Relaxed structures from a DFT study of Cr on Ga's site in GaAs (F-43m)

They can include metastable forms and reference structures, such as a clean host or a free molecule. Learned potentials proposed many of the starting structures, and made any amorphous part.

A periodic cell (As27CrGa26, charge +3), relaxed in r2SCAN with forces of up to 0.11 eV/Å left:
54
Lattice="-8.502 0 8.502 0 8.502 8.502 -8.502 8.502 0" pbc="T T T"
Ga -5.649 5.66 0.043
Ga -2.854 2.874 0.055
Ga -5.655 2.858 2.846
Ga -8.463 5.66 2.849
Ga -2.846 5.684 2.848
Ga -5.656 8.496 2.847
Ga -2.852 0.034 2.851
Ga -0.052 2.866 2.853
As -4.247 4.252 4.254
As -7.089 7.087 4.262
As -9.911 9.897 4.262
Ga -5.647 0.035 5.649
Ga -8.45 2.875 5.644
Ga -0.042 5.657 5.649
Ga -2.839 2.847 5.653
Ga -11.331 5.68 5.676
Ga -5.658 5.681 5.653
Ga -8.502 8.507 5.685
Ga -2.853 8.493 5.651
Ga -5.687 11.343 5.684
As -7.09 4.279 7.091
As -9.92 7.078 7.085
As -4.266 7.089 7.09
As -12.737 9.901 7.087
As -7.087 9.906 7.088
As -9.912 12.723 7.09
Ga -5.649 2.867 8.446
Ga -8.501 5.7 8.505
Ga -2.856 5.652 8.455
Ga -11.318 8.511 8.501
Ga -5.684 8.51 8.504
Ga -8.5 11.324 8.502
Cr -8.495 16.958 8.513
As -15.671 9.854 9.824
As -9.912 4.278 9.916
As -12.738 7.089 9.917
As -7.081 7.082 9.924
As -9.916 9.909 9.919
As -4.264 9.902 9.918
As -12.759 12.742 9.929
As -7.087 12.724 9.916
As -9.888 15.619 9.87
Ga -5.675 5.676 11.328
Ga -8.499 8.512 11.32
Ga -11.323 11.343 11.319
As -9.912 7.092 12.741
As -7.085 9.903 12.743
As -15.575 12.743 12.747
As -12.754 9.958 12.754
As -9.937 12.743 12.758
As -12.753 15.568 12.752
As -12.748 12.739 15.575
As -15.628 15.626 15.633
As -9.815 9.83 15.699

A periodic cell (As27CrGa26, charge +3, net moment 2 μB), relaxed in r2SCAN:
54
Lattice="-8.502 0 8.502 0 8.502 8.502 -8.502 8.502 0" pbc="T T T"
Ga -2.828 2.851 0.035
Ga -5.647 5.66 0.024
Ga -0.032 2.85 2.832
Ga -5.662 2.86 2.843
Ga -2.855 0.021 2.851
Ga -8.485 5.66 2.851
As -7.091 7.084 4.248
As -4.248 4.258 4.253
As -9.929 9.914 4.252
Ga -0.024 5.659 5.649
Ga -5.649 0.021 5.651
Ga -8.472 2.849 5.674
Ga -2.838 2.854 5.66
Ga -11.332 5.669 5.672
Ga -5.667 5.701 5.66
Ga -8.515 8.529 5.665
Ga -5.676 11.35 5.675
As -7.08 4.268 7.079
As -9.922 7.065 7.082
As -4.255 7.085 7.086
As -12.745 9.915 7.073
As -7.09 9.895 7.089
As -9.918 12.733 7.083
Ga -5.668 2.852 8.463
Ga -8.5 5.696 8.504
Ga -2.858 5.656 8.471
Ga -11.335 8.529 8.489
Ga -5.668 8.53 8.514
Ga -8.502 11.353 8.502
Cr -8.493 16.936 8.515
As -9.922 4.267 9.926
As -12.749 7.083 9.918
As -7.08 7.069 9.925
As -15.617 9.915 9.882
As -9.913 9.895 9.916
As -4.257 9.917 9.931
As -12.758 12.726 9.92
As -7.085 12.733 9.921
As -9.936 15.571 9.923
Ga -11.337 5.701 11.343
Ga -5.673 5.667 11.332
Ga -14.172 8.53 11.331
Ga -8.489 8.53 11.339
Ga -11.328 11.35 11.328
As -15.585 12.728 12.748
As -9.914 7.088 12.755
As -12.751 9.919 12.755
As -7.073 9.916 12.752
As -9.921 12.723 12.761
As -12.753 15.557 12.753
Ga -11.33 8.531 14.178
As -9.876 9.9 15.635
As -12.746 12.723 15.587
As -15.577 15.574 15.579

A periodic cell (As27CrGa26, charge -1, net moment 4 μB), relaxed in r2SCAN:
54
Lattice="-8.502 0 8.502 0 8.502 8.502 -8.502 8.502 0" pbc="T T T"
Cr -8.494 8.485 0.012
As -7.081 7.088 4.239
As -9.91 9.925 4.24
As -4.252 4.252 4.25
Ga -2.841 2.824 5.665
Ga -11.339 5.673 5.665
Ga -5.669 5.679 5.669
Ga -8.498 8.502 5.658
As -7.084 4.254 7.084
As -9.919 7.093 7.086
As -4.235 7.087 7.082
As -12.769 9.922 7.093
As -7.079 9.919 7.082
As -9.924 12.742 7.078
Ga -8.502 5.668 8.502
Ga -11.349 8.502 8.506
Ga -5.655 8.501 8.498
Ga -14.181 11.347 8.533
Ga -8.502 11.335 8.502
Ga -11.335 14.159 8.511
As -9.92 4.254 9.92
As -12.77 7.089 9.922
As -7.084 7.092 9.919
As -15.587 9.939 9.928
As -9.923 9.919 9.923
As -4.235 9.922 9.912
As -7.08 12.744 9.924
As -12.756 12.757 9.925
As -9.899 15.537 9.903
Ga -11.338 5.68 11.332
Ga -5.663 5.676 11.339
Ga -14.183 8.549 11.327
Ga -8.506 8.501 11.346
Ga -11.344 11.34 11.346
Ga -5.664 11.327 11.337
Ga -16.974 11.352 11.33
Ga -8.514 14.158 11.341
Ga -11.303 16.995 11.307
As -15.577 12.757 12.75
As -9.923 7.085 12.764
As -12.749 9.916 12.756
As -7.092 9.924 12.764
As -9.923 12.755 12.76
As -12.751 15.606 12.754
Ga -11.32 8.547 14.182
Ga -14.158 11.34 14.163
Ga -8.534 11.345 14.18
Ga -16.994 14.157 14.164
Ga -14.203 16.994 14.198
As -9.91 9.927 15.588
As -12.745 12.755 15.585
As -15.612 15.539 15.6
Ga -11.32 11.341 16.97
Ga -14.172 14.161 16.989

A periodic cell (As27CrGa26, charge -3), relaxed in r2SCAN:
54
Lattice="-8.502 0 8.502 0 8.502 8.502 -8.502 8.502 0" pbc="T T T"
As -4.239 4.24 4.262
As -7.067 7.072 4.252
As -9.913 9.919 4.254
Ga -5.666 5.658 5.695
Ga -8.485 8.503 5.661
Ga -2.838 8.498 5.658
Ga -11.316 11.327 5.692
As -7.076 4.215 7.099
As -9.911 7.084 7.094
As -4.226 7.069 7.101
As -12.758 9.919 7.093
As -7.069 9.93 7.09
As -9.912 12.772 7.09
Cr -8.54 0.196 8.467
Ga -8.494 5.647 8.51
Ga -11.346 8.503 8.518
Ga -5.643 8.507 8.506
Ga -8.489 11.366 8.516
Ga -14.178 11.284 8.581
Ga -11.243 14.233 8.582
As -9.705 15.747 9.757
As -9.903 4.215 9.929
As -12.756 7.074 9.937
As -7.076 7.085 9.928
As -15.617 9.782 9.9
As -9.916 9.93 9.933
As -4.223 9.919 9.93
As -12.743 12.774 9.916
As -7.066 12.778 9.94
Ga -11.312 5.658 11.334
Ga -16.93 11.287 11.337
Ga -5.665 11.325 11.333
Ga -8.55 14.231 11.286
Ga -11.246 16.935 11.274
Ga -14.157 8.529 11.354
Ga -8.499 8.509 11.358
Ga -11.347 11.357 11.359
Ga -14.141 14.168 11.364
As -9.921 12.785 12.747
As -9.903 7.068 12.773
As -12.741 9.918 12.764
As -7.071 9.921 12.773
As -15.582 12.773 12.765
As -12.749 15.643 12.757
Ga -8.543 11.328 14.159
Ga -14.143 11.356 14.163
Ga -11.352 14.176 14.155
Ga -16.925 14.23 14.256
Ga -14.236 16.936 14.257
As -9.942 9.881 15.549
As -12.756 12.785 15.593
As -15.756 15.748 15.797
Ga -11.336 11.324 16.956
Ga -14.226 14.233 16.956

A periodic cell (As27CrGa26, charge -3, net moment 2 μB), relaxed in r2SCAN with forces of up to 0.13 eV/Å left:
54
Lattice="-8.502 0 8.502 0 8.502 8.502 -8.502 8.502 0" pbc="T T T"
As -7.079 7.076 4.227
As -9.908 9.909 4.22
As -4.252 4.249 4.253
Ga -5.662 5.674 5.682
Ga -8.49 8.492 5.655
Ga -11.355 11.27 5.658
Ga -8.496 14.141 5.701
As -7.09 4.259 7.085
As -9.931 7.098 7.08
As -4.216 7.082 7.084
As -12.8 9.906 7.094
As -7.071 9.911 7.08
As -9.94 12.703 7.062
Cr -8.507 0.084 8.493
Ga -8.5 5.676 8.508
Ga -11.361 8.496 8.512
Ga -5.633 8.498 8.507
Ga -14.166 11.349 8.543
Ga -8.493 11.324 8.505
Ga -11.283 14.145 8.513
Ga -5.713 14.152 8.484
As -9.772 15.539 9.789
As -9.925 4.259 9.916
As -12.796 7.076 9.914
As -7.076 7.098 9.926
As -9.928 9.917 9.921
As -4.208 9.91 9.917
As -15.574 9.965 9.947
As -7.064 12.71 9.937
As -12.747 12.785 9.929
Ga -11.339 5.679 11.331
Ga -14.181 8.541 11.329
Ga -11.338 11.344 11.35
Ga -16.969 11.355 11.349
Ga -8.499 14.148 11.308
Ga -11.23 16.907 11.25
Ga -8.503 8.502 11.357
Ga -5.646 11.288 11.354
Ga -14.134 14.196 11.368
As -9.937 12.796 12.741
As -9.924 7.081 12.775
As -12.753 9.921 12.753
As -7.094 9.915 12.785
As -15.574 12.786 12.755
As -12.755 15.686 12.752
Ga -11.362 14.204 14.142
Ga -11.316 8.548 14.184
Ga -14.154 11.343 14.168
Ga -8.54 11.37 14.152
Ga -14.27 16.906 14.262
As -9.941 9.981 15.555
As -12.76 12.793 15.568
As -15.737 15.538 15.713
Ga -11.35 11.364 16.964

A periodic cell (As27CrGa26, charge -3, net moment 4 μB), relaxed in r2SCAN:
54
Lattice="-8.502 0 8.502 0 8.502 8.502 -8.502 8.502 0" pbc="T T T"
As -4.255 4.258 4.247
As -7.09 7.093 4.228
As -9.926 9.922 4.24
Ga -5.674 5.682 5.67
Ga -8.498 8.499 5.66
Ga -11.326 11.339 5.68
As -7.083 4.241 7.077
As -9.918 7.085 7.086
As -4.234 7.088 7.083
As -12.764 9.921 7.08
As -7.084 9.92 7.083
As -9.916 12.776 7.089
Ga -8.497 5.647 8.509
Ga -11.344 8.497 8.508
Ga -5.65 8.495 8.506
Ga -14.182 11.319 8.544
Ga -8.496 11.339 8.508
Cr -8.508 16.982 8.503
Ga -11.323 14.178 8.553
As -9.926 4.239 9.923
As -12.775 7.09 9.916
As -7.082 7.082 9.921
As -15.597 9.922 9.907
As -9.92 9.918 9.921
As -4.245 9.929 9.919
As -12.757 12.746 9.917
As -7.093 12.786 9.908
As -9.939 15.597 9.931
Ga -11.331 5.681 11.333
Ga -14.187 8.556 11.318
Ga -16.959 11.316 11.325
Ga -5.68 11.35 11.323
Ga -14.161 14.148 11.347
Ga -8.55 14.19 11.321
Ga -11.336 16.97 11.333
Ga -8.497 8.493 11.354
Ga -11.338 11.333 11.355
As -9.919 7.087 12.772
As -12.752 9.915 12.753
As -7.083 9.927 12.758
As -15.589 12.746 12.751
As -9.915 12.755 12.756
As -12.751 15.583 12.754
Ga -11.315 8.553 14.19
Ga -14.15 11.332 14.168
Ga -8.545 11.324 14.181
Ga -16.951 14.179 14.188
Ga -11.331 14.157 14.173
Ga -14.173 16.969 14.17
As -9.911 9.924 15.592
As -12.746 12.754 15.589
As -15.575 15.6 15.572
Ga -11.32 11.324 16.96
Ga -14.181 14.19 16.953

A periodic cell (As27CrGa26, charge -2, net moment 5 μB), relaxed in r2SCAN:
54
Lattice="-8.502 0 8.502 0 8.502 8.502 -8.502 8.502 0" pbc="T T T"
As -4.252 4.265 4.25
As -7.093 7.093 4.232
As -9.928 9.926 4.241
Ga -2.824 2.85 5.676
Ga -5.676 5.692 5.67
Ga -8.506 8.507 5.655
As -7.079 4.243 7.079
As -9.919 7.082 7.085
As -4.235 7.089 7.091
As -12.761 9.927 7.075
As -7.083 9.923 7.085
As -9.915 12.784 7.09
Ga -8.502 5.652 8.502
Ga -11.349 8.507 8.497
Ga -5.655 8.505 8.505
Ga -14.187 11.319 8.54
Ga -8.503 11.355 8.501
Cr -8.497 16.947 8.515
Ga -11.329 14.184 8.554
As -9.924 4.242 9.925
As -12.77 7.092 9.911
As -7.083 7.082 9.921
As -15.602 9.919 9.902
As -9.919 9.923 9.921
As -4.242 9.925 9.93
As -12.763 12.742 9.915
As -7.089 12.786 9.912
As -9.945 15.587 9.942
Ga -11.332 5.692 11.329
Ga -8.498 8.505 11.349
Ga -14.193 8.558 11.312
Ga -16.964 11.318 11.318
Ga -5.68 11.353 11.324
Ga -14.169 14.152 11.339
Ga -8.556 14.186 11.325
Ga -11.34 16.965 11.339
Ga -11.348 11.341 11.352
As -15.591 12.743 12.744
As -9.912 7.09 12.771
As -12.749 9.906 12.756
As -7.074 9.924 12.762
As -9.91 12.741 12.766
As -12.752 15.573 12.754
Ga -11.309 8.557 14.197
Ga -14.154 11.341 14.157
Ga -8.542 11.313 14.19
Ga -11.337 14.149 14.168
Ga -16.951 14.186 14.18
Ga -14.167 16.965 14.167
As -9.892 9.908 15.611
As -12.738 12.74 15.595
As -15.566 15.592 15.565
Ga -14.179 14.186 16.948
Ga -11.314 11.312 16.964

A periodic cell (As64CrGa63, charge +1, net moment 2 μB), relaxed in r2SCAN:
128
Lattice="-11.336 0 11.336 0 11.336 11.336 -11.336 11.336 0" pbc="T T T"
Ga -2.834 2.837 0.021
Ga -5.666 5.666 0.013
Ga -8.491 8.497 0.015
Ga -2.849 0.024 2.848
Ga -5.674 2.842 2.84
Ga -0.02 2.839 2.834
Ga -8.499 5.671 2.837
Ga -2.84 5.677 2.84
Ga -11.322 8.496 2.846
Ga -5.666 8.502 2.838
Ga -8.503 11.332 2.832
As -4.252 4.254 4.252
As -7.085 7.088 4.251
As -9.919 9.925 4.256
As -12.752 12.753 4.26
Ga -5.668 0.014 5.668
Ga -8.498 2.842 5.663
Ga -2.839 2.842 5.672
Ga -11.325 5.665 5.67
Ga -5.668 5.672 5.667
Ga -0.012 5.666 5.667
Ga -14.167 8.502 5.675
Ga -8.499 8.502 5.669
Ga -2.838 8.502 5.665
Ga -11.335 11.336 5.679
Ga -5.668 11.331 5.668
Ga -8.504 14.169 5.667
As -7.085 4.254 7.084
As -9.92 7.09 7.086
As -4.252 7.088 7.084
As -12.753 9.919 7.088
As -7.088 9.921 7.087
As -15.585 12.753 7.086
As -9.917 12.758 7.087
As -12.755 15.587 7.088
Ga -8.488 0.025 8.488
Ga -11.318 2.836 8.503
Ga -5.663 2.842 8.496
Ga -14.166 5.666 8.506
Ga -8.497 5.676 8.495
Ga -2.837 5.671 8.498
Ga -16.997 8.502 8.505
Ga -11.335 8.505 8.504
Ga -5.672 8.502 8.496
Ga -0.015 8.498 8.491
Ga -14.168 11.338 8.504
Ga -8.505 11.337 8.504
Ga -2.832 11.331 8.505
Ga -11.337 14.17 8.503
Ga -5.667 14.168 8.505
Ga -8.502 16.999 8.502
As -9.92 4.263 9.918
As -12.754 7.088 9.917
As -7.088 7.09 9.919
As -15.583 9.919 9.918
As -9.92 9.922 9.92
As -4.258 9.924 9.917
As -18.41 12.753 9.919
As -12.753 12.755 9.919
As -7.088 12.757 9.917
As -15.583 15.587 9.917
As -9.917 15.586 9.917
As -12.75 18.417 9.921
Ga -8.499 2.841 11.312
Ga -11.336 5.681 11.336
Ga -5.67 5.666 11.322
Ga -14.167 8.505 11.337
Ga -8.506 8.505 11.335
Ga -2.847 8.496 11.317
Ga -16.992 11.336 11.337
Ga -11.336 11.338 11.336
Ga -5.68 11.337 11.335
Ga -14.168 14.17 11.335
Ga -8.504 14.17 11.337
Ga -11.336 16.995 11.336
Cr -11.334 22.631 11.343
As -21.284 12.737 12.719
As -12.753 4.262 12.753
As -15.585 7.09 12.752
As -9.918 7.088 12.754
As -18.415 9.924 12.753
As -12.752 9.922 12.752
As -7.089 9.92 12.753
As -15.584 12.757 12.755
As -9.919 12.755 12.753
As -4.262 12.754 12.753
As -18.425 15.584 12.753
As -12.755 15.587 12.755
As -7.089 15.587 12.755
As -15.591 18.417 12.757
As -9.922 18.418 12.751
As -12.76 21.262 12.755
Ga -8.506 5.668 14.166
Ga -11.337 8.505 14.167
Ga -5.676 8.503 14.166
Ga -14.168 11.336 14.168
Ga -8.505 11.337 14.168
Ga -17.004 14.168 14.167
Ga -11.335 14.17 14.168
Ga -14.17 16.999 14.17
As -12.752 7.089 15.586
As -15.584 9.921 15.585
As -9.919 9.92 15.584
As -18.424 12.756 15.584
As -12.755 12.758 15.585
As -7.087 12.752 15.586
As -21.255 15.583 15.583
As -15.59 15.585 15.591
As -9.917 15.587 15.584
As -18.423 18.418 15.586
As -12.757 18.417 15.59
As -15.59 21.247 15.59
Ga -8.505 8.503 16.997
Ga -11.338 11.336 16.992
Ga -14.168 14.168 17.006
Ga -17.004 17.005 17.004
As -12.754 9.925 18.416
As -15.584 12.755 18.425
As -9.921 12.753 18.412
As -18.417 15.585 18.418
As -12.752 15.582 18.426
As -21.25 18.418 18.419
As -15.585 18.417 18.423
As -18.418 21.247 18.419
As -12.718 12.729 21.292
As -15.582 15.582 21.256
As -18.417 18.418 21.251
As -21.251 21.266 21.252

A periodic cell (As64CrGa63, charge +1, net moment 2 μB), relaxed in r2SCAN:
128
Lattice="-11.336 0 11.336 0 11.336 11.336 -11.336 11.336 0" pbc="T T T"
Ga -2.84 2.841 0.021
Ga -5.663 5.666 0.009
Ga -8.492 8.493 0.013
Ga -2.842 0.012 2.842
Ga -5.674 2.842 2.84
Ga -0.019 2.842 2.84
Ga -8.498 5.667 2.839
Ga -2.842 5.676 2.842
Ga -11.324 8.491 2.845
Ga -5.664 8.5 2.84
Ga -8.492 11.316 2.843
As -4.253 4.253 4.252
As -7.085 7.087 4.251
As -9.922 9.918 4.257
As -12.758 12.754 4.255
Ga -5.668 0.009 5.668
Ga -8.497 2.842 5.663
Ga -2.839 2.842 5.672
Ga -11.329 5.665 5.673
Ga -5.669 5.671 5.668
Ga -0.008 5.667 5.664
Ga -14.167 8.505 5.675
Ga -8.497 8.501 5.67
Ga -2.841 8.5 5.665
Ga -11.339 11.337 5.672
Ga -5.667 11.33 5.669
Ga -8.506 14.166 5.674
As -7.084 4.253 7.084
As -9.92 7.089 7.084
As -4.252 7.086 7.085
As -12.752 9.922 7.088
As -7.087 9.923 7.086
As -15.586 12.753 7.085
As -9.924 12.751 7.087
As -12.751 15.588 7.085
Ga -8.493 0.013 8.494
Ga -11.315 2.842 8.495
Ga -5.662 2.842 8.496
Ga -14.165 5.673 8.508
Ga -8.495 5.676 8.494
Ga -2.838 5.667 8.497
Ga -16.997 8.505 8.505
Ga -11.335 8.506 8.503
Ga -5.672 8.501 8.495
Ga -0.013 8.494 8.493
Ga -14.168 11.339 8.504
Ga -8.505 11.338 8.504
Ga -2.843 11.314 8.493
Ga -11.338 14.17 8.505
Ga -5.675 14.167 8.506
Ga -8.507 16.999 8.507
As -9.915 4.26 9.916
As -12.75 7.09 9.922
As -7.085 7.088 9.919
As -15.584 9.922 9.919
As -9.919 9.921 9.918
As -4.259 9.917 9.922
As -18.416 12.755 9.914
As -12.751 12.752 9.921
As -7.088 12.751 9.923
As -15.586 15.589 9.92
As -9.923 15.586 9.923
As -12.755 18.419 9.918
Cr -11.34 0.009 11.338
Ga -8.494 2.843 11.316
Ga -11.336 5.674 11.336
Ga -5.672 5.667 11.328
Ga -14.168 8.506 11.337
Ga -8.504 8.505 11.334
Ga -2.845 8.492 11.323
Ga -16.999 11.337 11.332
Ga -11.336 11.335 11.336
Ga -5.673 11.336 11.339
Ga -14.168 14.17 11.334
Ga -8.505 14.169 11.337
Ga -11.336 17.004 11.336
As -9.921 7.09 12.75
As -18.413 9.918 12.75
As -21.264 12.739 12.742
As -15.584 12.751 12.748
As -12.749 15.586 12.749
As -12.737 21.267 12.737
As -12.755 4.261 12.756
As -15.586 7.089 12.752
As -12.753 9.921 12.753
As -7.089 9.921 12.752
As -9.921 12.753 12.751
As -4.257 12.754 12.758
As -18.423 15.585 12.76
As -7.086 15.588 12.751
As -15.591 18.418 12.759
As -9.918 18.418 12.754
Ga -8.507 5.674 14.165
Ga -11.337 8.506 14.168
Ga -5.674 8.505 14.166
Ga -14.168 11.338 14.168
Ga -8.505 11.339 14.168
Ga -16.997 14.167 14.165
Ga -11.335 14.17 14.168
Ga -14.166 16.999 14.165
As -12.752 7.09 15.586
As -15.585 9.924 15.585
As -9.919 9.921 15.584
As -18.421 12.761 15.587
As -12.748 12.751 15.585
As -7.086 12.753 15.587
As -21.248 15.584 15.584
As -15.587 15.589 15.586
As -9.921 15.588 15.586
As -18.421 18.419 15.586
As -12.76 18.417 15.592
As -15.588 21.248 15.588
Ga -8.505 8.505 16.997
Ga -11.333 11.337 16.999
Ga -14.167 14.167 16.997
Ga -17.004 17.004 17.004
As -12.75 9.917 18.413
As -15.585 12.761 18.422
As -9.913 12.753 18.416
As -18.421 15.589 18.421
As -12.761 15.583 18.425
As -21.249 18.418 18.417
As -15.587 18.419 18.421
As -18.419 21.248 18.42
As -15.583 15.583 21.248
As -18.416 18.417 21.249
As -12.743 12.741 21.263
As -21.273 21.272 21.274

A periodic cell (As64CrGa63, charge -1, net moment 4 μB), relaxed in r2SCAN:
128
Lattice="-11.336 0 11.336 0 11.336 11.336 -11.336 11.336 0" pbc="T T T"
Ga -5.667 5.669 0.001
As -4.248 4.248 4.248
As -7.086 7.082 4.248
As -9.918 9.921 4.237
As -12.742 12.752 4.23
Ga -5.669 -0.001 5.669
Ga -11.334 5.668 5.668
Ga -5.668 5.667 5.666
Ga -0.002 5.67 5.667
Ga -8.505 8.509 5.659
Ga -11.334 11.335 5.654
Ga -5.667 11.337 5.668
Ga -14.163 14.157 5.653
As -7.086 4.249 7.085
As -9.915 7.089 7.085
As -4.249 7.082 7.085
As -12.753 9.922 7.08
As -7.084 9.916 7.086
As -15.588 12.756 7.084
As -9.917 12.753 7.079
As -12.756 15.579 7.078
Ga -8.507 5.665 8.507
Ga -11.338 8.504 8.499
Ga -5.657 8.51 8.506
Ga -14.173 11.335 8.5
Ga -8.498 11.34 8.499
Ga -17.021 14.156 8.51
Ga -11.334 14.169 8.497
Ga -14.169 16.996 8.502
As -9.923 4.248 9.922
As -12.755 7.088 9.916
As -7.083 7.089 9.915
As -15.593 9.922 9.919
As -9.916 9.92 9.917
As -4.232 9.922 9.917
As -18.449 12.749 9.928
As -12.754 12.754 9.918
As -7.077 12.752 9.918
As -15.593 15.579 9.915
As -9.917 15.585 9.917
As -12.754 18.414 9.911
Cr -11.328 0.041 11.326
Ga -11.336 5.668 11.337
Ga -5.668 5.669 11.335
Ga -14.175 8.503 11.334
Ga -8.498 8.504 11.338
Ga -17.022 11.334 11.338
Ga -11.337 11.335 11.336
Ga -5.651 11.335 11.334
Ga -14.175 14.168 11.338
Ga -8.496 14.169 11.333
Ga -11.336 17.006 11.335
Ga -14.153 19.838 11.35
Ga -19.856 14.17 11.373
As -4.224 12.751 12.741
As -15.588 18.417 12.746
As -12.706 21.229 12.724
As -12.75 4.25 12.75
As -15.589 7.089 12.756
As -9.916 7.088 12.755
As -18.44 9.919 12.752
As -12.755 9.919 12.754
As -7.079 9.922 12.752
As -21.249 12.776 12.8
As -15.595 12.751 12.753
As -9.917 12.753 12.752
As -18.416 15.598 12.753
As -12.754 15.585 12.753
As -7.078 15.579 12.755
As -9.914 18.413 12.755
Ga -14.131 22.644 14.135
Ga -14.165 5.666 14.163
Ga -17.015 8.51 14.163
Ga -11.335 8.503 14.173
Ga -14.174 11.338 14.172
Ga -8.499 11.335 14.171
Ga -19.839 11.371 14.171
Ga -22.641 14.194 14.178
Ga -17.009 14.173 14.174
Ga -11.338 14.168 14.173
Ga -5.65 14.156 14.16
Ga -19.831 17.011 14.177
Ga -14.171 17.006 14.171
Ga -8.502 16.996 14.167
Ga -16.994 19.841 14.169
Ga -11.347 19.829 14.167
As -12.757 7.088 15.586
As -15.588 9.916 15.585
As -9.918 9.921 15.591
As -18.408 12.753 15.601
As -12.754 12.752 15.592
As -7.083 12.756 15.585
As -21.248 15.61 15.604
As -15.588 15.591 15.586
As -9.915 15.58 15.591
As -18.416 18.434 15.59
As -12.749 18.412 15.594
As -15.58 21.265 15.581
Ga -14.166 8.508 17.009
Ga -11.338 11.334 17.017
Ga -19.832 14.176 17.002
Ga -14.175 14.174 17.007
Ga -8.508 14.157 17.016
Ga -17.005 17.009 17.005
Ga -19.838 19.84 17.012
Ga -14.171 19.84 16.997
As -12.753 9.916 18.432
As -9.927 12.75 18.441
As -15.6 12.753 18.408
As -18.42 15.59 18.422
As -12.756 15.603 18.41
As -21.256 18.405 18.408
As -15.592 18.434 18.418
As -18.429 21.265 18.429
Ga -14.165 11.37 19.833
Ga -17 14.175 19.833
Ga -11.368 14.179 19.84
Ga -19.836 17.006 19.836
Ga -14.178 17.011 19.832
Ga -22.654 19.821 19.83
Ga -17.015 19.84 19.839
Ga -19.881 22.637 19.876
As -12.782 12.779 21.229
As -15.599 15.605 21.251
As -18.412 18.409 21.258
As -21.292 21.198 21.278
Ga -14.164 14.185 22.636
Ga -19.843 19.827 22.651

A periodic cell (As64CrGa63, net moment 3 μB), relaxed in r2SCAN with forces of up to 0.10 eV/Å left:
128
Lattice="-11.336 0 11.336 0 11.336 11.336 -11.336 11.336 0" pbc="T T T"
Ga -2.82 0.007 2.822
Ga -5.669 2.834 2.835
Ga -8.502 5.67 2.833
Ga -11.327 8.511 2.839
Ga -5.657 8.489 2.834
Ga -11.32 14.145 2.83
Ga -8.454 11.328 2.883
As -4.248 4.249 4.248
As -7.083 7.08 4.252
As -9.908 9.915 4.269
As -12.75 12.751 4.259
Ga -5.668 0.003 5.668
Ga -8.499 2.835 5.664
Ga -2.835 2.834 5.67
Ga -5.668 5.663 5.667
Ga -14.173 8.509 5.667
Ga -8.501 8.489 5.679
Ga -2.832 8.49 5.659
Ga -11.332 11.334 5.675
Ga -5.668 11.33 5.667
Ga -8.503 14.176 5.675
Ga -11.333 17.007 5.674
As -7.086 4.249 7.087
As -9.922 7.072 7.093
As -4.252 7.08 7.083
As -12.753 9.916 7.087
As -7.086 9.915 7.089
As -15.585 12.749 7.086
As -9.919 12.757 7.09
As -12.753 15.589 7.085
Ga -8.514 0.008 8.513
Ga -5.665 2.834 8.501
Ga -8.511 5.649 8.512
Ga -14.17 5.67 8.502
Ga -2.832 5.671 8.503
Ga -17.005 8.508 8.499
Ga -11.336 8.499 8.504
Ga -5.675 8.49 8.504
Ga -14.168 11.335 8.504
Ga -8.504 11.335 8.504
Ga -11.335 14.176 8.505
Ga -5.677 14.176 8.502
As -9.93 4.224 9.927
As -12.75 7.082 9.921
As -7.092 7.073 9.923
As -15.585 9.916 9.918
As -9.921 9.916 9.921
As -4.261 9.919 9.909
As -18.413 12.75 9.921
As -12.753 12.755 9.918
As -7.091 12.756 9.919
As -15.587 15.589 9.918
As -9.917 15.596 9.917
As -12.751 18.427 9.918
Cr -11.359 0.09 11.325
Ga -11.336 5.658 11.335
Ga -19.839 8.516 11.344
Ga -14.168 8.499 11.335
Ga -8.504 8.499 11.336
Ga -2.821 8.526 11.329
Ga -16.997 11.334 11.339
Ga -11.336 11.338 11.335
Ga -5.674 11.335 11.332
Ga -19.841 14.146 11.349
Ga -14.167 14.176 11.336
Ga -8.505 14.177 11.336
Ga -2.842 14.156 11.317
Ga -16.998 17.007 11.337
Ga -11.334 17.012 11.337
Ga -5.674 17.007 11.334
As -12.743 4.223 12.741
As -15.578 7.072 12.749
As -9.921 7.08 12.75
As -12.75 9.916 12.75
As -4.257 12.751 12.75
As -18.422 15.586 12.75
As -15.58 18.439 12.748
As -12.71 21.27 12.739
As -18.405 9.916 12.763
As -7.086 9.916 12.751
As -21.205 12.69 12.8
As -15.582 12.757 12.752
As -9.919 12.756 12.752
As -12.754 15.596 12.753
As -7.084 15.588 12.754
As -9.917 18.425 12.755
Ga -14.159 5.649 14.159
Ga -8.503 5.666 14.167
Ga -11.335 8.498 14.166
Ga -5.667 8.507 14.17
Ga -14.168 11.335 14.166
Ga -8.504 11.334 14.166
Ga -16.997 14.177 14.168
Ga -11.336 14.177 14.166
Ga -14.17 17.016 14.166
As -12.748 7.073 15.579
As -15.583 9.915 15.584
As -9.919 9.916 15.583
As -7.086 12.748 15.584
As -18.398 12.768 15.608
As -12.752 12.755 15.579
As -21.256 15.586 15.585
As -15.588 15.601 15.584
As -9.918 15.588 15.586
As -18.426 18.425 15.582
As -12.755 18.431 15.587
As -15.58 21.264 15.578
Ga -8.501 8.508 17.005
Ga -11.339 11.334 16.996
Ga -14.17 14.176 16.992
Ga -17.006 17.016 17.002
Ga -11.337 17.008 16.997
As -12.761 9.918 18.408
As -15.611 12.769 18.395
As -9.92 12.752 18.41
As -18.422 15.6 18.42
As -12.758 15.595 18.411
As -21.258 18.439 18.428
As -15.585 18.425 18.422
As -18.429 21.264 18.428
Ga -14.217 11.337 19.788
Ga -11.351 14.162 19.821
Ga -19.839 17.017 19.838
Ga -11.34 8.528 19.85
As -12.81 12.735 21.185
As -15.593 15.593 21.251
As -18.423 18.434 21.255
As -21.276 21.282 21.299
